Relaxed structures: Sc2TeSe3

Biaxial strain was applied to Sc2TeSe3 in the (010) plane. Positive strain is tensile. Indices refer to the conventional cell of the ordered crystal (P1). The atoms and the rest of the lattice relaxed, so that the only stress is the imposed one.

Sc2TeSe3 (P1), relaxed in SOGGA (VASP):
12
Lattice="-0.1028 -2.296 -6.2399 -1.8044 6.3365 0.0121 7.3667 0.0012 0.0026" pbc="T T T"
Sc 2.201 -1.007 -6.12
Se 5.53 2.049 -5.119
Te 4.75 -1.422 -4.836
Se 1.807 1.178 -4.56
Se -1 4.078 -4.168
Sc 4.104 0.737 -3.186
Sc 1.332 3.334 -3.031
Se 6.437 -0.058 -2.085
Se 3.634 2.821 -1.685
Se 0.934 5.495 -1.432
Te -0.244 2.139 -0.946
Sc 3.272 4.906 -0.182

Sc2TeSe3 (P1), relaxed in r2SCAN+SOC (our DFT code):
12
Lattice="-0.0865 -2.3036 -6.3982 -1.8785 6.4718 -0.0238 7.5988 -0.0187 -0.013" pbc="T T T"
Sc 2.249 -1.028 -6.307
Se 5.676 2.142 -5.246
Te 4.784 -1.443 -4.948
Se 1.988 1.246 -4.717
Se -0.989 4.166 -4.342
Sc 4.279 0.805 -3.261
Sc 1.34 3.382 -3.156
Se 6.606 -0.055 -2.136
Se 3.625 2.867 -1.73
Se 1.064 5.633 -1.528
Te -0.225 2.152 -1.025
Sc 3.406 5.03 -0.214

Sc2TeSe3 (P1), relaxed in LDA (CP2K):
12
Lattice="-0.1319 -2.2759 -6.2105 -1.7755 6.3188 -0.0108 7.3452 0.0291 0.0276" pbc="T T T"
Sc 2.159 -0.97 -6.074
Se 5.501 2.082 -5.092
Te 4.677 -1.408 -4.793
Se 1.816 1.213 -4.537
Se -0.989 4.08 -4.16
Sc 4.097 0.762 -3.165
Sc 1.319 3.35 -3.012
Se 6.414 -0.047 -2.075
Se 3.602 2.823 -1.672
Se 0.971 5.513 -1.435
Te -0.233 2.126 -0.953
Sc 3.294 4.909 -0.193

Sc2TeSe3 (P1), -1.5% biaxial strain in the (010) plane, relaxed in r2SCAN (our DFT code):
12
Lattice="-0.0751 -2.2857 -6.479 -1.8526 6.3745 -0.0034 7.4843 -0.0214 -0.0232" pbc="T T T"
Sc 2.218 -1.026 -6.4
Se 5.62 2.069 -5.28
Te 4.742 -1.424 -5.027
Se 1.944 1.203 -4.764
Se -0.99 4.13 -4.397
Sc 4.225 0.771 -3.293
Sc 1.319 3.329 -3.198
Se 6.537 -0.094 -2.141
Se 3.586 2.826 -1.756
Se 1.027 5.533 -1.526
Te -0.244 2.149 -1.062
Sc 3.354 4.939 -0.191

Sc2TeSe3 (P1), -1.5% biaxial strain in the (010) plane, relaxed in PBEsol (our DFT code):
12
Lattice="-0.092 -2.2709 -6.379 -1.7939 6.2675 0.0142 7.3155 -0.0011 -0.0086" pbc="T T T"
Sc 2.171 -1.007 -6.285
Se 5.516 2.006 -5.187
Te 4.7 -1.396 -4.96
Se 1.827 1.157 -4.662
Se -0.996 4.081 -4.297
Sc 4.107 0.726 -3.242
Sc 1.306 3.288 -3.126
Se 6.414 -0.096 -2.094
Se 3.577 2.793 -1.735
Se 0.95 5.426 -1.464
Te -0.263 2.152 -1.016
Sc 3.27 4.844 -0.174

Sc2TeSe3 (P1), -1.5% biaxial strain in the (010) plane, relaxed in LDA (CP2K):
12
Lattice="-0.1313 -2.2603 -6.2956 -1.748 6.2234 0.0078 7.2341 0.0292 0.0274" pbc="T T T"
Sc 2.126 -0.972 -6.16
Se 5.431 2.02 -5.129
Te 4.628 -1.394 -4.865
Se 1.764 1.174 -4.588
Se -0.987 4.034 -4.212
Sc 4.034 0.731 -3.201
Sc 1.301 3.294 -3.046
Se 6.336 -0.074 -2.081
Se 3.566 2.78 -1.691
Se 0.933 5.419 -1.434
Te -0.244 2.116 -0.979
Sc 3.241 4.826 -0.175

Sc2TeSe3 (P1), -3% biaxial strain in the (010) plane, relaxed in r2SCAN (our DFT code):
12
Lattice="-0.0646 -2.2684 -6.5605 -1.824 6.2773 0.0162 7.3696 -0.0211 -0.0341" pbc="T T T"
Sc 2.187 -1.028 -6.492
Se 5.563 2.001 -5.316
Te 4.698 -1.405 -5.105
Se 1.902 1.162 -4.813
Se -0.985 4.093 -4.453
Sc 4.171 0.739 -3.326
Sc 1.3 3.273 -3.242
Se 6.464 -0.127 -2.146
Se 3.547 2.784 -1.781
Se 0.993 5.435 -1.525
Te -0.259 2.148 -1.098
Sc 3.304 4.853 -0.173

Sc2TeSe3 (P1), -3% biaxial strain in the (010) plane, relaxed in PBEsol (our DFT code):
12
Lattice="-0.0806 -2.2565 -6.466 -1.7662 6.1721 0.0358 7.2034 -0.0012 -0.0209" pbc="T T T"
Sc 2.144 -1.017 -6.385
Se 5.456 1.943 -5.223
Te 4.655 -1.38 -5.042
Se 1.787 1.115 -4.718
Se -0.988 4.045 -4.352
Sc 4.053 0.695 -3.28
Sc 1.289 3.225 -3.173
Se 6.342 -0.127 -2.101
Se 3.538 2.751 -1.762
Se 0.918 5.329 -1.466
Te -0.273 2.15 -1.049
Sc 3.22 4.759 -0.156

Sc2TeSe3 (P1), -3% biaxial strain in the (010) plane, relaxed in LDA (CP2K):
12
Lattice="-0.1268 -2.2402 -6.401 -1.7209 6.1286 0.0221 7.1231 0.0287 0.022" pbc="T T T"
Sc 2.088 -0.979 -6.281
Se 5.371 1.957 -5.17
Te 4.572 -1.37 -4.96
Se 1.729 1.132 -4.654
Se -0.988 4.008 -4.295
Sc 3.984 0.703 -3.242
Sc 1.273 3.231 -3.11
Se 6.265 -0.108 -2.081
Se 3.516 2.743 -1.727
Se 0.907 5.321 -1.44
Te -0.261 2.12 -1.024
Sc 3.198 4.742 -0.158

Sc2TeSe3 (P1), -4.5% biaxial strain in the (010) plane, relaxed in r2SCAN (our DFT code):
12
Lattice="-0.053 -2.2509 -6.6429 -1.7965 6.1801 0.0369 7.2568 -0.0207 -0.043" pbc="T T T"
Sc 2.156 -1.035 -6.585
Se 5.506 1.937 -5.351
Te 4.652 -1.387 -5.182
Se 1.864 1.124 -4.864
Se -0.979 4.056 -4.504
Sc 4.119 0.711 -3.359
Sc 1.281 3.213 -3.285
Se 6.391 -0.157 -2.153
Se 3.504 2.74 -1.804
Se 0.963 5.338 -1.524
Te -0.271 2.145 -1.129
Sc 3.258 4.767 -0.154

Sc2TeSe3 (P1), -4.5% biaxial strain in the (010) plane, relaxed in PBEsol (our DFT code):
12
Lattice="-0.0779 -2.2429 -6.5541 -1.7394 6.0767 0.0567 7.093 -0.0011 -0.0206" pbc="T T T"
Sc 2.108 -1.032 -6.477
Se 5.389 1.887 -5.256
Te 4.6 -1.368 -5.115
Se 1.744 1.075 -4.775
Se -0.983 4.006 -4.397
Sc 3.992 0.662 -3.315
Sc 1.265 3.156 -3.212
Se 6.265 -0.148 -2.109
Se 3.495 2.705 -1.782
Se 0.887 5.234 -1.464
Te -0.281 2.144 -1.069
Sc 3.175 4.675 -0.137

Sc2TeSe3 (P1), -4.5% biaxial strain in the (010) plane, relaxed in SOGGA (VASP):
12
Lattice="-0.0904 -2.2498 -6.517 -1.7222 6.0514 0.0684 7.0351 0.002 -0.0073" pbc="T T T"
Sc 2.094 -1.031 -6.435
Se 5.345 1.861 -5.21
Te 4.589 -1.361 -5.097
Se 1.687 1.041 -4.716
Se -0.995 3.986 -4.361
Sc 3.941 0.643 -3.282
Sc 1.266 3.153 -3.187
Se 6.216 -0.158 -2.076
Se 3.5 2.707 -1.772
Se 0.848 5.197 -1.427
Te -0.285 2.139 -1.064
Sc 3.13 4.645 -0.108

Sc2TeSe3 (P1), -4.5% biaxial strain in the (010) plane, relaxed in r2SCAN+SOC (our DFT code):
12
Lattice="-0.0548 -2.2518 -6.6425 -1.7942 6.1803 0.0372 7.2571 -0.0179 -0.042" pbc="T T T"
Sc 2.156 -1.034 -6.583
Se 5.505 1.938 -5.35
Te 4.652 -1.387 -5.181
Se 1.863 1.124 -4.863
Se -0.978 4.056 -4.504
Sc 4.119 0.711 -3.358
Sc 1.282 3.215 -3.284
Se 6.39 -0.155 -2.152
Se 3.506 2.741 -1.804
Se 0.963 5.339 -1.523
Te -0.27 2.147 -1.128
Sc 3.26 4.768 -0.154

Sc2TeSe3 (P1), -4.5% biaxial strain in the (010) plane, relaxed in LDA (CP2K):
12
Lattice="-0.1264 -2.2265 -6.4865 -1.6946 6.0338 0.0426 7.014 0.0283 0.0237" pbc="T T T"
Sc 2.055 -0.989 -6.371
Se 5.302 1.897 -5.2
Te 4.52 -1.354 -5.037
Se 1.681 1.088 -4.697
Se -0.984 3.97 -4.345
Sc 3.921 0.673 -3.271
Sc 1.254 3.171 -3.151
Se 6.184 -0.137 -2.081
Se 3.476 2.703 -1.749
Se 0.873 5.225 -1.434
Te -0.269 2.11 -1.053
Sc 3.146 4.658 -0.132

Sc2TeSe3 (P1), -4.5% biaxial strain in the (010) plane, other dimensions held, relaxed in r2SCAN (our DFT code):
12
Lattice="-0.08 -2.1974 -6.3988 -1.7963 6.1804 -0.0234 7.2567 -0.0207 -0.0138" pbc="T T T"
Sc 2.131 -0.962 -6.321
Se 5.489 1.991 -5.214
Te 4.649 -1.356 -4.987
Se 1.823 1.159 -4.69
Se -1.012 4.081 -4.342
Sc 4.11 0.729 -3.253
Sc 1.268 3.256 -3.175
Se 6.394 -0.137 -2.101
Se 3.523 2.755 -1.764
Se 0.936 5.353 -1.509
Te -0.277 2.137 -1.066
Sc 3.248 4.766 -0.193

Sc2TeSe3 (P1), -4.5% biaxial strain in the (010) plane, other dimensions held, relaxed in PBEsol (our DFT code):
12
Lattice="-0.095 -2.1894 -6.2708 -1.7394 6.0767 0.0001 7.093 -0.0011 -0.0012" pbc="T T T"
Sc 2.131 -0.945 -6.158
Se 5.351 1.936 -5.131
Te 4.645 -1.345 -4.888
Se 1.67 1.117 -4.567
Se -0.988 3.996 -4.202
Sc 3.951 0.685 -3.209
Sc 1.296 3.22 -3.067
Se 6.239 -0.121 -2.068
Se 3.568 2.722 -1.72
Se 0.823 5.261 -1.447
Te -0.254 2.112 -0.992
Sc 3.12 4.678 -0.182

Sc2TeSe3 (P1), -4.5% biaxial strain in the (010) plane, other dimensions held, relaxed in LDA (CP2K):
12
Lattice="-0.1265 -2.1729 -6.2118 -1.695 6.0338 -0.0103 7.014 0.0283 0.0256" pbc="T T T"
Sc 2.087 -0.912 -6.078
Se 5.28 1.947 -5.083
Te 4.57 -1.326 -4.824
Se 1.626 1.132 -4.511
Se -0.975 3.966 -4.155
Sc 3.891 0.699 -3.17
Sc 1.294 3.225 -3.023
Se 6.166 -0.112 -2.05
Se 3.542 2.718 -1.692
Se 0.819 5.249 -1.431
Te -0.24 2.086 -0.987
Sc 3.095 4.662 -0.177
